Relaxed structures: LiNbO3

The crystal structure of LiNbO3 was changed from R-3 to R3c, C2/m, Cc or R-3c. The composition was held, and the atoms and the lattice relaxed within each structure's symmetry.

LiNbO3 (R-3), relaxed in vdW-DF-cx (SIESTA):
{"group": "R-3", "cell": {"a": 5.216, "c": 14.196}, "sites": [["Li", "6c", 0, 0, 0.3576], ["Nb", "6c", 0, 0, 0.1439], ["O", "18f", 0.0177, 0.379, 0.4216]]}

LiNbO3 (C2/m), relaxed in PBEsol (VASP):
{"group": "C2/m", "cell": {"a": 5.021, "b": 9.617, "c": 5.037, "beta": 101.98}, "sites": [["Li", "4h", 0, 0.3381, 0.5], ["Nb", "4g", 0, 0.1563, 0], ["O", "4i", 0.2, 0, 0.2042], ["O", "8j", 0.2445, 0.2072, 0.7633]]}

LiNbO3 (C2/m), relaxed in vdW-DF-cx (SIESTA):
{"group": "C2/m", "cell": {"a": 5.033, "b": 9.614, "c": 5.045, "beta": 103.24}, "sites": [["Li", "4h", 0, 0.3474, 0.5], ["Nb", "4g", 0, 0.1569, 0], ["O", "4i", 0.2066, 0, 0.21], ["O", "8j", 0.2447, 0.2047, 0.7628]]}

LiNbO3 (R-3c), unstable to distortion according to a learned potential, relaxed in PBEsol (VASP):
{"group": "R-3c", "cell": {"a": 5.184, "c": 13.637}, "sites": [["Li", "6a", 0, 0, 0.25], ["Nb", "6b", 0, 0, 0], ["O", "18e", 0, 0.3802, 0.25]]}

LiNbO3 (R-3c), unstable to distortion according to a learned potential, relaxed in vdW-DF-cx (SIESTA):
{"group": "R-3c", "cell": {"a": 5.238, "c": 13.588}, "sites": [["Li", "6a", 0, 0, 0.25], ["Nb", "6b", 0, 0, 0], ["O", "18e", 0, 0.382, 0.75]]}
